Relaxed structures: TlBiSSe

Films of TlBiSSe with (100) faces were cut to different thicknesses. Each has the bulk's composition, and bare surfaces. Indices refer to the conventional cell of the ordered crystal (C2/m). The in-plane lattice was held at the bulk's, and all atoms relaxed.

The (100) surface of TlBiSSe (C2/m), 7.5 Å film, relaxed in PBE (GPAW):
8
Lattice="7.3083 0 0 0 4.229 0 0 0 20.3869" pbc="T T F"
Tl 4.824 0 6.845
Se 0.041 0 8.49
S 3.69 2.114 8.653
Bi 2.466 0 10.193
Bi 6.12 2.114 10.193
S 1.242 2.114 11.734
Se 4.891 0 11.897
Tl 0.107 0 13.542

The (100) surface of TlBiSSe (C2/m), 15.1 Å film, relaxed in PBE (GPAW):
16
Lattice="7.3083 0 0 0 4.229 0 0 0 27.9248" pbc="T T F"
Tl 4.737 0 6.787
Se 0.004 0 8.47
S 3.768 2.114 8.622
Bi 6.166 2.114 10.118
Bi 2.473 0 10.226
S 1.311 2.114 11.666
Se 4.878 0 11.91
Tl 0.113 0 13.952
Tl 3.631 2.114 13.972
Se 6.174 2.114 16.015
S 2.433 0 16.259
Bi 1.271 2.114 17.699
Bi 4.886 0 17.806
S 7.283 0 19.303
Se 3.739 2.114 19.454
Tl 6.315 2.114 21.137

The (100) surface of TlBiSSe (C2/m), 22.6 Å film, relaxed in PBE (GPAW):
24
Lattice="7.3083 0 0 0 4.229 0 0 0 35.4627" pbc="T T F"
Tl 4.745 0 6.795
Se 0.008 0 8.468
S 3.748 2.114 8.626
Bi 6.157 2.114 10.124
Bi 2.47 0 10.22
S 1.292 2.114 11.673
Se 4.885 0 11.902
Tl 0.139 0 13.903
Tl 3.592 2.114 14.004
Se 6.142 2.114 16.011
S 2.502 0 16.223
Bi 4.932 0 17.731
Bi 1.278 2.114 17.731
S 0.053 0 19.24
Se 3.722 2.114 19.452
Tl 6.271 2.114 21.459
Tl 2.417 0 21.56
Se 4.979 0 23.561
S 1.264 2.114 23.79
Bi 0.085 0 25.243
Bi 3.707 2.114 25.339
S 6.115 2.114 26.837
Se 2.547 0 26.995
Tl 5.118 0 28.668
